Crystal record: NaMnMo2O8 (C2/c)

The starting structure is that of LiCrW2O8 (C2/c), with Cr replaced by Mn, Li replaced by Na, and W replaced by Mo.

Method
VASP relaxed the atoms and the lattice in PBE+U, with PBE PAW potentials (O, Na_pv, Mn_pv, Mo_pv), a 520 eV cutoff, Gaussian smearing of 0.05 eV, U = 3.9 eV on Mn d, U = 4.38 eV on Mo d and 3×3×5 k-points along the computed cell's own vectors. r2SCAN was run once at that geometry, with no U, from the same starting spins. The spins are collinear and spin–orbit coupling is left out, so no moment has an orbital part. An atom's moment is the part within a sphere round it, so the atoms' moments needn't add up to the cell's. In a test, such moments on V to Ni lay typically 0.2 to 0.4 μB from measured ordered moments. In a test, a search of spin orders like the one below ended with antiparallel spins for three in four known antiferromagnets, and with parallel ones for seven in eight ferromagnets.

Computing times, on virtual CPUs of a shared Intel Xeon server
Method | k-points | Work | Runs | Total CPU time
PBE+U (VASP) | 3×3×5 | 1 cell of 24 atoms, relaxed | 3 | 53 min
r2SCAN (VASP) | 3×3×5 | 1 cell of 24 atoms, fixed geometry | 1 | 45 min
A total includes any relaxation, mostly from another method's geometry, and further runs for band edges, spin states, other properties or references, whose cells and meshes can differ.

A machine-learned potential finds that the relaxed structure, once disturbed, distorts and gains about 8 meV per atom or more. The PBE+U formation energy is against the pure elements, each relaxed by the same method but with no U on Mn or Mo. It includes the fitted corrections of Wang et al. (2021) that the Materials Project uses: −0.687 eV for each O, −1.668 eV for each Mn and −3.202 eV for each Mo. In a test on known compounds, such values lay typically 0.05 eV per atom from measured enthalpies, and over 0.18 in one case of ten. It doesn't show whether the crystal is stable against other compounds.

Results
Property | Method and value
Net spin moment of the 24-atom cell | PBE+U gives 8.00 μB, r2SCAN gives 7.99 μB
Formation energy | PBE+U gives −2.066 eV/atom
Volume | PBE+U gives 12.13 Å³ per atom

In PBE+U the state given has parallel spins, and a gap at the computed k-points. Its spins started with sizes of 5 μB on Mn and 1 μB on Mo. The crystal was first relaxed from a start with parallel spins, and one other pattern of signs was then tried at that geometry. The first state is the one given. The other had antiparallel spins that cancel, and lay 4 meV per atom of Mn above it. So small a difference leaves the true order open. The relaxation kept the symmetry of the atoms and their starting spins. Any distortions of under 0.02 Å were then averaged out.

Structure
The crystal is monoclinic, C2/c (No. 15), with a = 9.736 Å, b = 11.936 Å, c = 5.013 Å, β = 92.5°. These and the sites are of the conventional cell, and the computed one has 24 atoms.

Element | Site | Position | Spin moment in PBE+U (μB) | Spin moment in r2SCAN (μB)
O | 8f | 0.1367, 0.4366, 0.0663 | −0.02 | 0.01
O | 8f | 0.1136, 0.6717, 0.0712 | −0.05 | −0.02
O | 8f | 0.1562, 0.0402, 0.5351 | −0.01 | 0.00
O | 8f | 0.1376, 0.1916, 0.1320 | 0.00 | 0.01
Na | 4e | 0, 0.1503, 3/4 | 0.00 | 0.00
Mn | 4e | 0, 0.3414, 1/4 | 3.88 | 3.72
Mo | 8f | 0.2551, 0.0890, 0.2442 | 0.09 | 0.08